Relaxed structures: Ta2Si

A uniaxial stress strained Ta2Si along [110]. Positive strain is tensile. The atoms and the rest of the lattice relaxed, so that the only stress is the imposed one.

Ta2Si (I4/mcm), relaxed in r2SCAN (our DFT code):
{"group": "I4/mcm", "cell": {"a": 6.172, "c": 5.044}, "sites": [["Si", "4a", 0, 0, 0.25], ["Ta", "8h", 0.1635, 0.3365, 0.5]]}

Ta2Si (I4/mcm), relaxed in vdW-DF3-opt1 (Quantum ESPRESSO):
{"group": "I4/mcm", "cell": {"a": 6.157, "c": 5.06}, "sites": [["Si", "4a", 0, 0, 0.25], ["Ta", "8h", 0.1628, 0.3372, 0.5]]}

Ta2Si (I4/mcm), relaxed in r2SCAN+SOC (our DFT code):
{"group": "I4/mcm", "cell": {"a": 6.167, "c": 5.047}, "sites": [["Si", "4a", 0, 0, 0.25], ["Ta", "8h", 0.1634, 0.3366, 0.5]]}

Ta2Si (I4/mcm), +0.8% uniaxial strain along [110], relaxed in r2SCAN (our DFT code):
{"group": "Fmmm", "cell": {"a": 5.032, "b": 8.712, "c": 8.797}, "sites": [["Si", "8f", 0.25, 0.25, 0.25], ["Ta", "8h", 0, 0.164, 0], ["Ta", "8i", 0, 0, 0.3369]]}

Ta2Si (I4/mcm), +0.8% uniaxial strain along [110], relaxed in PBEsol (our DFT code):
{"group": "Fmmm", "cell": {"a": 5.023, "b": 8.667, "c": 8.751}, "sites": [["Si", "8f", 0.25, 0.25, 0.25], ["Ta", "8h", 0, 0.1635, 0], ["Ta", "8i", 0, 0, 0.3374]]}

Ta2Si (I4/mcm), +0.8% uniaxial strain along [110], relaxed in vdW-DF3-opt1 (Quantum ESPRESSO):
{"group": "Fmmm", "cell": {"a": 5.044, "b": 8.695, "c": 8.778}, "sites": [["Si", "8f", 0.25, 0.25, 0.25], ["Ta", "8h", 0, 0.1633, 0], ["Ta", "8i", 0, 0, 0.3377]]}

Ta2Si (I4/mcm), +0.8% uniaxial strain along [110], relaxed in r2SCAN+SOC (our DFT code):
{"group": "Fmmm", "cell": {"a": 5.033, "b": 8.71, "c": 8.792}, "sites": [["Si", "8f", 0.25, 0.25, 0.25], ["Ta", "8h", 0, 0.1637, 0], ["Ta", "8i", 0, 0, 0.337]]}

Ta2Si (I4/mcm), +1.6% uniaxial strain along [110], relaxed in r2SCAN (our DFT code):
{"group": "Fmmm", "cell": {"a": 5.021, "b": 8.696, "c": 8.867}, "sites": [["Si", "8f", 0.25, 0.25, 0.25], ["Ta", "8h", 0, 0.1645, 0], ["Ta", "8i", 0, 0, 0.3373]]}

Ta2Si (I4/mcm), +1.6% uniaxial strain along [110], relaxed in PBEsol (our DFT code):
{"group": "Fmmm", "cell": {"a": 5.011, "b": 8.652, "c": 8.82}, "sites": [["Si", "8f", 0.25, 0.25, 0.25], ["Ta", "8h", 0, 0.164, 0], ["Ta", "8i", 0, 0, 0.3379]]}

Ta2Si (I4/mcm), +1.6% uniaxial strain along [110], relaxed in vdW-DF3-opt1 (Quantum ESPRESSO):
{"group": "Fmmm", "cell": {"a": 5.031, "b": 8.68, "c": 8.847}, "sites": [["Si", "8f", 0.25, 0.25, 0.25], ["Ta", "8h", 0, 0.1638, 0], ["Ta", "8i", 0, 0, 0.3381]]}

Ta2Si (I4/mcm), +1.6% uniaxial strain along [110], relaxed in r2SCAN+SOC (our DFT code):
{"group": "Fmmm", "cell": {"a": 5.021, "b": 8.697, "c": 8.862}, "sites": [["Si", "8f", 0.25, 0.25, 0.25], ["Ta", "8h", 0, 0.1641, 0], ["Ta", "8i", 0, 0, 0.3373]]}

Ta2Si (I4/mcm), +2.4% uniaxial strain along [110], relaxed in r2SCAN (our DFT code):
{"group": "Fmmm", "cell": {"a": 5.012, "b": 8.679, "c": 8.937}, "sites": [["Si", "8f", 0.25, 0.25, 0.25], ["Ta", "8h", 0, 0.165, 0], ["Ta", "8i", 0, 0, 0.3376]]}

Ta2Si (I4/mcm), +2.4% uniaxial strain along [110], relaxed in PBEsol (our DFT code):
{"group": "Fmmm", "cell": {"a": 5.0, "b": 8.635, "c": 8.89}, "sites": [["Si", "8f", 0.25, 0.25, 0.25], ["Ta", "8h", 0, 0.1645, 0], ["Ta", "8i", 0, 0, 0.3384]]}

Ta2Si (I4/mcm), +2.4% uniaxial strain along [110], relaxed in vdW-DF3-opt1 (Quantum ESPRESSO):
{"group": "Fmmm", "cell": {"a": 5.02, "b": 8.663, "c": 8.917}, "sites": [["Si", "8f", 0.25, 0.25, 0.25], ["Ta", "8h", 0, 0.1643, 0], ["Ta", "8i", 0, 0, 0.3386]]}

Ta2Si (I4/mcm), +2.4% uniaxial strain along [110], relaxed in r2SCAN+SOC (our DFT code):
{"group": "Fmmm", "cell": {"a": 5.011, "b": 8.684, "c": 8.931}, "sites": [["Si", "8f", 0.25, 0.25, 0.25], ["Ta", "8h", 0, 0.1645, 0.5], ["Ta", "8i", 0, 0, 0.1624]]}

Ta2Si (I4/mcm), +2.4% uniaxial strain along [110], other dimensions held, relaxed in r2SCAN (our DFT code):
{"group": "Fmmm", "cell": {"a": 5.045, "b": 8.727, "c": 8.937}, "sites": [["Si", "8f", 0.25, 0.25, 0.25], ["Ta", "8h", 0, 0.1649, 0], ["Ta", "8i", 0, 0, 0.3372]]}

Ta2Si (I4/mcm), +2.4% uniaxial strain along [110], other dimensions held, relaxed in PBEsol (our DFT code):
{"group": "Fmmm", "cell": {"a": 5.037, "b": 8.681, "c": 8.89}, "sites": [["Si", "8f", 0.25, 0.25, 0.25], ["Ta", "8h", 0, 0.1644, 0], ["Ta", "8i", 0, 0, 0.3379]]}

Ta2Si (I4/mcm), +2.4% uniaxial strain along [110], other dimensions held, relaxed in vdW-DF3-opt1 (Quantum ESPRESSO):
{"group": "Fmmm", "cell": {"a": 5.06, "b": 8.708, "c": 8.917}, "sites": [["Si", "8f", 0.25, 0.25, 0.25], ["Ta", "8h", 0, 0.1642, 0], ["Ta", "8i", 0, 0, 0.3382]]}

Ta2Si (I4/mcm), +2.4% uniaxial strain along [110], other dimensions held, relaxed in r2SCAN+SOC (our DFT code):
{"group": "Fmmm", "cell": {"a": 5.047, "b": 8.722, "c": 8.931}, "sites": [["Si", "8f", 0.25, 0.25, 0.25], ["Ta", "8h", 0, 0.1645, 0], ["Ta", "8i", 0, 0, 0.3373]]}
